Computed properties of Zr2SSe3 (P3m1)

This crystal was built from Sn2SSe3 (P3m1; itself made from SnSe2 by substitution) by replacing Sn by Zr.

Method
VASP relaxed the cell in PBE+D3(BJ), with PBE PAW potentials (S, Se, Zr_sv), a 450 eV cutoff, Gaussian smearing of 0.02 eV. That geometry also served for the hybrid HSE06@PBE (GPAW). A copy was also relaxed with the machine-learned potential SevenNet-l3i5+D3(BJ).

Computing times, on virtual CPUs of a shared server
Method | k-points | One run
PBE+D3(BJ) (VASP) | 8×8×2 | not given
GLLB-SC (GPAW) | 8×8×2 | 30 s on 2 CPUs
HSE06@PBE (GPAW) | 5×5×1 | 39 s on 2 CPUs
SevenNet-l3i5+D3(BJ) | n/a | under 1 s on 1 CPU
One run is the wall time to compute the 6-atom cell from scratch, at fixed geometry with those k-points, plus any analysis of its bands, orbitals and charges, which differs between methods.

The HSE06@PBE k-mesh misses a band edge, which was reached by a step of 0.12 eV along the PBE+D3(BJ) bands. The formation energy's elemental references include the S8 molecule.

Properties
Property | PBE+D3(BJ) | HSE06@PBE | SevenNet-l3i5+D3(BJ)
Band gap (eV) | 0.16 | 1.01 | n/a
Formation energy (eV/atom) | −1.421 | n/a | −1.395
Volume per atom (Å³) | 23.73 | n/a | 24.01
Bulk modulus (GPa) | 38 | n/a | 40

Stability
At 0 K, SevenNet-l3i5+D3(BJ) finds no imaginary vibration in a supercell of 24 atoms.

Structure
The crystal is trigonal (P3m1). Its primitive cell in fractional coordinates:
a, b, c = 3.714, 3.714, 11.918 Å; α, β, γ = 90°, 90°, 120°
S 0 0 0.8744
Se 0 0 0.367
Se 0.6667 0.3333 0.1286
Se 0.6667 0.3333 0.6369
Zr 0.3333 0.6667 0.9913
Zr 0.3333 0.6667 0.5019